Relaxed structures: Ga5Al3Se4S4

One point defect at a time was put into Ga5Al3Se4S4: S vacancy (site 2 of 4); Ga-on-S antisite (site 2 of 4); Al-on-Ga antisite (site 2 of 5). The perfect cell has 48 atoms. Its lattice was held, and the atoms relaxed.

Ga5Al3Se4S4 (P3m1), relaxed in r2SCAN+D3(BJ):
{"group": "P3m1", "cell": {"a": 3.661, "c": 31.829}, "sites": [["Al", "1a", 0, 0, 0.5381], ["Al", "1a", 0, 0, 0.959], ["Al", "1c", "2/3", "1/3", 0.2872], ["Ga", "1a", 0, 0, 0.0369], ["Ga", "1a", 0, 0, 0.4598], ["Ga", "1b", "1/3", "2/3", 0.7183], ["Ga", "1b", "1/3", "2/3", 0.7947], ["Ga", "1c", "2/3", "1/3", 0.2089], ["S", "1a", 0, 0, 0.1762], ["S", "1a", 0, 0, 0.827], ["S", "1b", "1/3", "2/3", 0.9278], ["S", "1c", "2/3", "1/3", 0.4271], ["Se", "1a", 0, 0, 0.3239], ["Se", "1a", 0, 0, 0.6806], ["Se", "1b", "1/3", "2/3", 0.0747], ["Se", "1c", "2/3", "1/3", 0.5749]]}

Ga5Al3Se4S4 (P3m1), relaxed in rVV10:
{"group": "P3m1", "cell": {"a": 3.734, "c": 31.742}, "sites": [["Al", "1a", 0, 0, 0.0415], ["Al", "1a", 0, 0, 0.4613], ["Al", "1c", "2/3", "1/3", 0.7125], ["Ga", "1a", 0, 0, 0.5407], ["Ga", "1a", 0, 0, 0.9624], ["Ga", "1b", "1/3", "2/3", 0.2044], ["Ga", "1b", "1/3", "2/3", 0.2825], ["Ga", "1c", "2/3", "1/3", 0.7918], ["S", "1a", 0, 0, 0.1715], ["S", "1a", 0, 0, 0.8253], ["S", "1b", "1/3", "2/3", 0.0727], ["S", "1c", "2/3", "1/3", 0.5742], ["Se", "1a", 0, 0, 0.3212], ["Se", "1a", 0, 0, 0.6752], ["Se", "1b", "1/3", "2/3", 0.9236], ["Se", "1c", "2/3", "1/3", 0.424]]}

A neutral S vacancy (site 2 of 4) in Ga5Al3Se4S4 (P3m1), 48-atom cell, relaxed in r2SCAN+D3(BJ):
{"group": "P31m", "cell": {"a": 6.341, "c": 31.829}, "sites": [["Al", "1a", 0, 0, 0.5373], ["Al", "1a", 0, 0, 0.9609], ["Al", "2b", "1/3", "2/3", 0.5374], ["Al", "2b", "1/3", "2/3", 0.9615], ["Al", "3c", 0, 0.3197, 0.2843], ["Ga", "1a", 0, 0, 0.0388], ["Ga", "1a", 0, 0, 0.4589], ["Ga", "2b", "1/3", "2/3", 0.0396], ["Ga", "2b", "1/3", "2/3", 0.4591], ["Ga", "3c", 0, 0.2971, 0.2055], ["Ga", "3c", 0, 0.6667, 0.7955], ["Ga", "3c", 0, 0.6667, 0.719], ["S", "1a", 0, 0, 0.8278], ["S", "2b", "1/3", "2/3", 0.1765], ["S", "2b", "1/3", "2/3", 0.8278], ["S", "3c", 0, 0.3338, 0.4262], ["S", "3c", 0, 0.666, 0.9301], ["Se", "1a", 0, 0, 0.3256], ["Se", "1a", 0, 0, 0.6813], ["Se", "2b", "1/3", "2/3", 0.3188], ["Se", "2b", "1/3", "2/3", 0.6813], ["Se", "3c", 0, 0.3332, 0.5742], ["Se", "3c", 0, 0.6683, 0.0771]]}

A neutral S vacancy (site 2 of 4) in Ga5Al3Se4S4 (P3m1), 48-atom cell, relaxed in rVV10:
{"group": "P31m", "cell": {"a": 6.468, "c": 31.742}, "sites": [["Al", "1a", 0, 0, 0.538], ["Al", "1a", 0, 0, 0.9601], ["Al", "2b", "1/3", "2/3", 0.538], ["Al", "2b", "1/3", "2/3", 0.9607], ["Al", "3c", 0, 0.3224, 0.2853], ["Ga", "1a", 0, 0, 0.0391], ["Ga", "1a", 0, 0, 0.4585], ["Ga", "2b", "1/3", "2/3", 0.04], ["Ga", "2b", "1/3", "2/3", 0.4586], ["Ga", "3c", 0, 0.3009, 0.205], ["Ga", "3c", 0, 0.6667, 0.7961], ["Ga", "3c", 0, 0.6667, 0.718], ["S", "1a", 0, 0, 0.8291], ["S", "2b", "1/3", "2/3", 0.1747], ["S", "2b", "1/3", "2/3", 0.8291], ["S", "3c", 0, 0.3337, 0.425], ["S", "3c", 0, 0.666, 0.9293], ["Se", "1a", 0, 0, 0.3264], ["Se", "1a", 0, 0, 0.6792], ["Se", "2b", "1/3", "2/3", 0.3207], ["Se", "2b", "1/3", "2/3", 0.6792], ["Se", "3c", 0, 0.3332, 0.5754], ["Se", "3c", 0, 0.6686, 0.0786]]}

A neutral Ga-on-S antisite (site 2 of 4) in Ga5Al3Se4S4 (P3m1), 48-atom cell, spin-polarized, relaxed in r2SCAN+D3(BJ):
{"group": "P31m", "cell": {"a": 6.341, "c": 31.829}, "sites": [["Al", "1a", 0, 0, 0.5374], ["Al", "1a", 0, 0, 0.9599], ["Al", "2b", "1/3", "2/3", 0.5373], ["Al", "2b", "1/3", "2/3", 0.9608], ["Al", "3c", 0, 0.3517, 0.2851], ["Ga", "1a", 0, 0, 0.0376], ["Ga", "1a", 0, 0, 0.191], ["Ga", "1a", 0, 0, 0.4591], ["Ga", "2b", "1/3", "2/3", 0.0389], ["Ga", "2b", "1/3", "2/3", 0.4589], ["Ga", "3c", 0, 0.3747, 0.2069], ["Ga", "3c", 0, 0.6667, 0.7951], ["Ga", "3c", 0, 0.6667, 0.7186], ["S", "1a", 0, 0, 0.8275], ["S", "2b", "1/3", "2/3", 0.1708], ["S", "2b", "1/3", "2/3", 0.8275], ["S", "3c", 0, 0.3329, 0.4263], ["S", "3c", 0, 0.6656, 0.9294], ["Se", "1a", 0, 0, 0.3155], ["Se", "1a", 0, 0, 0.681], ["Se", "2b", "1/3", "2/3", 0.3249], ["Se", "2b", "1/3", "2/3", 0.681], ["Se", "3c", 0, 0.3335, 0.5742], ["Se", "3c", 0, 0.6696, 0.0764]]}

A neutral Ga-on-S antisite (site 2 of 4) in Ga5Al3Se4S4 (P3m1), 48-atom cell, spin-polarized, relaxed in rVV10:
{"group": "P31m", "cell": {"a": 6.468, "c": 31.742}, "sites": [["Al", "1a", 0, 0, 0.5379], ["Al", "1a", 0, 0, 0.9595], ["Al", "2b", "1/3", "2/3", 0.5379], ["Al", "2b", "1/3", "2/3", 0.9608], ["Al", "3c", 0, 0.3445, 0.2854], ["Ga", "1a", 0, 0, 0.0383], ["Ga", "1a", 0, 0, 0.1812], ["Ga", "1a", 0, 0, 0.4585], ["Ga", "2b", "1/3", "2/3", 0.0402], ["Ga", "2b", "1/3", "2/3", 0.4584], ["Ga", "3c", 0, 0.3634, 0.2057], ["Ga", "3c", 0, 0.6667, 0.7961], ["Ga", "3c", 0, 0.6668, 0.718], ["S", "1a", 0, 0, 0.8293], ["S", "2b", "1/3", "2/3", 0.1705], ["S", "2b", "1/3", "2/3", 0.8292], ["S", "3c", 0, 0.3331, 0.425], ["S", "3c", 0, 0.6652, 0.9293], ["Se", "1a", 0, 0, 0.3189], ["Se", "1a", 0, 0, 0.6793], ["Se", "2b", "1/3", "2/3", 0.3248], ["Se", "2b", "1/3", "2/3", 0.6793], ["Se", "3c", 0, 0.3334, 0.5754], ["Se", "3c", 0, 0.6708, 0.0786]]}

A neutral Al-on-Ga antisite (site 2 of 5) in Ga5Al3Se4S4 (P3m1), 48-atom cell, relaxed in r2SCAN+D3(BJ):
{"group": "P31m", "cell": {"a": 6.341, "c": 31.829}, "sites": [["Al", "1a", 0, 0, 0.7149], ["Al", "3c", 0, 0.3332, 0.9592], ["Al", "3c", 0, 0.3334, 0.5378], ["Al", "3c", 0, 0.6667, 0.2871], ["Ga", "1a", 0, 0, 0.793], ["Ga", "2b", "1/3", "2/3", 0.7194], ["Ga", "2b", "1/3", "2/3", 0.7959], ["Ga", "3c", 0, 0.3333, 0.0372], ["Ga", "3c", 0, 0.3334, 0.4596], ["Ga", "3c", 0, 0.6667, 0.2089], ["S", "1a", 0, 0, 0.9281], ["S", "2b", "1/3", "2/3", 0.9282], ["S", "3c", 0, 0.332, 0.8273], ["S", "3c", 0, 0.3333, 0.1762], ["S", "3c", 0, 0.6667, 0.4268], ["Se", "1a", 0, 0, 0.0749], ["Se", "2b", "1/3", "2/3", 0.0749], ["Se", "3c", 0, "1/3", 0.3239], ["Se", "3c", 0, 0.3363, 0.6805], ["Se", "3c", 0, 0.6667, 0.5746]]}

A neutral Al-on-Ga antisite (site 2 of 5) in Ga5Al3Se4S4 (P3m1), 48-atom cell, relaxed in rVV10:
{"group": "P31m", "cell": {"a": 6.468, "c": 31.742}, "sites": [["Al", "1a", 0, 0, 0.7138], ["Al", "3c", 0, 0.3332, 0.9586], ["Al", "3c", 0, 0.3333, 0.5385], ["Al", "3c", 0, 0.6667, 0.2875], ["Ga", "1a", 0, 0, 0.7932], ["Ga", "2b", "1/3", "2/3", 0.7188], ["Ga", "2b", "1/3", "2/3", 0.7971], ["Ga", "3c", 0, 0.3333, 0.0377], ["Ga", "3c", 0, 0.3334, 0.4591], ["Ga", "3c", 0, 0.6667, 0.2081], ["S", "1a", 0, 0, 0.9274], ["S", "2b", "1/3", "2/3", 0.9274], ["S", "3c", 0, 0.3314, 0.8288], ["S", "3c", 0, 0.3333, 0.1747], ["S", "3c", 0, 0.6667, 0.4257], ["Se", "1a", 0, 0, 0.0765], ["Se", "2b", "1/3", "2/3", 0.0765], ["Se", "3c", 0, "1/3", 0.3248], ["Se", "3c", 0, 0.3349, 0.6789], ["Se", "3c", 0, 0.6667, 0.5758]]}
